Crystal record: LaYGe4 (P6/mmm)

This crystal was built from LaGa2 (P6/mmm) by replacing Ga by Ge, then making a 1 + 1 superlattice of La and Y (0001) planes.

We optimised the atoms and lattice with plane-wave r2SCAN in VASP, keeping the symmetry. For comparison we relaxed it with PBEsol (VASP) and the machine-learned potential PET-OMat-S.

Computing times, on virtual CPUs of a shared server
Method | k-points | One run
r2SCAN (VASP) | 10×10×5 | not given
r2SCAN (GPAW) | 10×10×5 | 3.6 min on 2 CPUs
PBEsol (VASP) | 10×10×5 | not given
rSCAN (GPAW) | 10×10×5 | 3.5 min on 2 CPUs
PET-OMat-S | n/a | under 1 s on 1 CPU
One run is the wall time to compute the 6-atom cell from scratch, at fixed geometry with those k-points, plus any analysis of its bands, orbitals and charges, which differs between methods.

A machine-learned potential finds that this structure, once disturbed, distorts and gains at least 11 meV per atom. The density of states is a broadened average over interpolated bands, and can be 20% or more from the value at the Fermi level itself.

The crystal is hexagonal (P6/mmm). Its primitive cell in extended XYZ format, in Å:
6
Lattice="4.386 0 0 -2.193 3.7984 0 0 0 8.1755" pbc="T T T"
Ge 2.193 1.266 1.95
Ge 2.193 1.266 6.225
Ge 0 2.532 1.95
Ge 0 2.532 6.225
Y 0 0 0
La 0 0 4.088

Method | Formation energy (eV/atom) | Volume per atom (Å³) | Density of states within 0.4 eV of E_F (states/eV per atom)
r2SCAN | −0.632 | 22.70 | 0.47
PBEsol | −0.645 | 21.99 | 0.50
PET-OMat-S | −0.584 | 22.98 | n/a

It has no band gap in r2SCAN.

At 0 K, PET-OMat-S finds almost no stiffness against one strain.